Orthorhombic W2Cr2AsP3 from first principles

W2Cr2AsP3 was modelled from WMoP2 (Pmm2; itself made from MoP by substitution) by replacing 25% of the P by As in an ordered pattern, then replacing Mo by Cr.

How was it computed?
Structure relaxed by PBEsol in a DFT program. Also run on that structure: r2SCAN. Relaxed separately: the machine-learned potential MACE-MPA-0.

Computing times, on virtual CPUs of a shared Intel Xeon (Granite Rapids) server
Method | k-points | One run
PBEsol | 9×9×9 | 2.9 min on 1 CPU
r2SCAN | 9×9×9 | 5.3 min on 1 CPU
MACE-MPA-0 | n/a | under 1 s on 1 CPU
One run is the wall time to compute the 8-atom cell from scratch, at fixed geometry with those k-points, plus any analysis of its bands, orbitals and charges, which differs between methods.

The density of states is a broadened average over interpolated bands, and can be 20% or more from the value at the Fermi level itself. The properties listed below are for a state with no moment on Cr. The formation energy's elemental references include orthorhombic P.

Where are the atoms?
data_W2Cr2AsP3
_symmetry_space_group_name_H-M 'Fmm2'
_symmetry_Int_Tables_number 42
_cell_length_a 6.274
_cell_length_b 6.297
_cell_length_c 11.003
_cell_angle_alpha 90
_cell_angle_beta 90
_cell_angle_gamma 90
loop_
_atom_site_label
_atom_site_fract_x
_atom_site_fract_y
_atom_site_fract_z
As1 0 0 0.5944
P1 0 0 0.0891
P2 0 0.2522 0.3262
Cr1 0.2431 0 0.2557
W1 0.25 0.25 0.493

What is known of its stability?
At 0 K, MACE-MPA-0 finds no imaginary vibration in a supercell of 64 atoms.

What does the calculation predict?
Formation energy (eV/atom): PBEsol gives −0.383, MACE-MPA-0 gives −0.254
Volume per atom (Å³): PBEsol gives 13.58, MACE-MPA-0 gives 13.97
Bulk modulus (GPa): MACE-MPA-0 gives 171
Density of states at E_F (states/eV per atom): PBEsol gives 0.58, r2SCAN gives 0.48

It has no band gap in PBEsol, and the states at the Fermi level are mainly Cr d and W d.